Crystal record: Cr4CoRh (F-43m)

This crystal was modelled from Cr2Rh (Fd-3m) by making a 1 + 1 superlattice of Rh and Co (001) planes.

Method
Our DFT code relaxed the cell in r2SCAN, with our DFT code's soft PAW datasets, plane waves to 500 eV, Gaussian smearing of 0.1 eV. That geometry also served for LDA+SOC (VASP). A copy was also relaxed with the hybrid HSE06 (our DFT code) and PBEsol (our DFT code).

Computing times, on virtual CPUs of a shared AMD EPYC server
Method | k-points | One run
r2SCAN (our DFT code) | 11×11×11 | 54 s on 1 CPU
r2SCAN (VASP) | 11×11×11 | not given
PBEsol (our DFT code) | 11×11×11 | 51 s on 1 CPU
LDA+SOC (VASP) | 11×11×11 | not given
TM (VASP) | 11×11×11 | not given
SCAN (GPAW) | 11×11×11 | not given
HSE06 (our DFT code) | 10×10×10 | 1.7 min on 8 CPUs
HISS (our DFT code) | 10×10×10 | 2.1 min on 8 CPUs
PBEsol+DMFT (w2dynamics) | 8×8×8 | not given
One run is the wall time to compute the 6-atom cell from scratch, at fixed geometry with those k-points, plus any analysis of its bands, orbitals and charges, which differs between methods. DMFT's k-points and times are for primitive cells, which can have fewer atoms, and one run covers its bands and all the iterations of its loop.

The properties listed below are for a state with no moment on Co or Cr. HSE06 tends to make a metal's bands too wide and its moments too large, so a GGA is often nearer to measurement. The density of states is a broadened average over interpolated bands, and can be 20% or more from the value at the Fermi level itself.

Structure
The crystal is cubic, F-43m (No. 216), with a = 6.546 Å. Its sites are Cr 16e (0.127, 0.127, 0.627); Co 4a (0, 0, 0); Rh 4c (1/4, 1/4, 1/4).

Properties
Method | Formation energy (eV/atom) | Volume per atom (Å³) | Density of states within 0.4 eV of E_F (states/eV per atom)
r2SCAN | 0.353 | 11.69 | 0.90
HSE06 | 0.943 | 11.51 | 0.46
PBEsol | 0.117 | 11.54 | 0.99
LDA+SOC | n/a | n/a | 1.02

It has no band gap in r2SCAN, and the states at the Fermi level are mainly Cr d and Co d. It has none in HSE06 or HISS either. Dynamical mean-field theory (PBEsol+DMFT in w2dynamics; U = 7.3 eV and J = 0.88 eV on Co d; U = 4.5 eV and J = 0.7 eV on Cr d; U = 4.5 eV and J = 0.67 eV on Rh d) describes the paramagnet at 600 K. Such results depend on U and J. The paramagnet is a Fermi liquid. It has a mass enhancement of 1.4 and no large unscreened d moment.

Stability
At 0 K, the machine-learned potential PET-OMat-S finds no imaginary vibration in a supercell of 48 atoms. In r2SCAN it is unstable against its elements.